Ti2NbN3 (C2/m)

The starting structure is that of TiN (Fm-3m), with 1/3 of the Ti replaced by Nb in one ordered arrangement.

How was it computed?
The geometry is from LDA (420 eV cutoff) under symmetry constraints. Values from the machine-learned potential PET-MAD-S 1.6 follow a separate relaxation.

Computing times, on virtual CPUs of a shared Intel Xeon (Granite Rapids) server
Method | k-points | One run
LDA | 11×7×11 | 4.8 min on 2 CPUs
r2SCAN | 11×7×11 | 3.8 min on 2 CPUs
PET-MAD-S 1.6 | n/a | under 1 s on 1 CPU
One run is the wall time to compute the 12-atom cell from scratch, at fixed geometry with those k-points, plus any analysis of its bands, orbitals and charges, which differs between methods.

The density of states is a broadened average over interpolated bands, and can be 20% or more from the value at the Fermi level itself. The k-mesh alone can make changes of about 3% in the density of states, so its trend here is hardly resolved.

Where are the atoms?
The crystal is monoclinic (C2/m). Its primitive cell in extended XYZ format, in Å:
12
Lattice="0 2.9963 0 5.1924 0 -0.0001 -2.58 -1.4981 -7.3449" pbc="T T T"
N 1.777 0 -2.51
N 4.297 1.498 -2.462
N 2.596 1.498 0
N -1.685 0 -4.883
N 0 0 0
N 0.836 1.498 -4.835
Ti -0.007 0 -3.668
Ti 2.619 1.498 -3.677
Ti 3.451 0 -1.232
Ti -0.839 1.498 -6.113
Nb 0.884 1.498 -1.252
Nb 1.728 0 -6.093

What does the calculation predict?
Formation energy (eV/atom): LDA gives −1.898, PET-MAD-S 1.6 gives −1.710
Volume per atom (Å³): LDA gives 9.52, PET-MAD-S 1.6 gives 9.95
Bulk modulus (GPa): LDA gives 328, PET-MAD-S 1.6 gives 259
Density of states within 0.4 eV of E_F (states/eV per atom): LDA gives 0.42

It has no band gap in LDA, and the states at the Fermi level are mainly Ti d and Nb d.

What is known of its stability?
At 0 K, LDA finds no imaginary vibration at the zone centre, though PET-MAD-S 1.6 finds it unstable, with imaginary vibration in a supercell of 48 atoms (down to 166i cm⁻¹).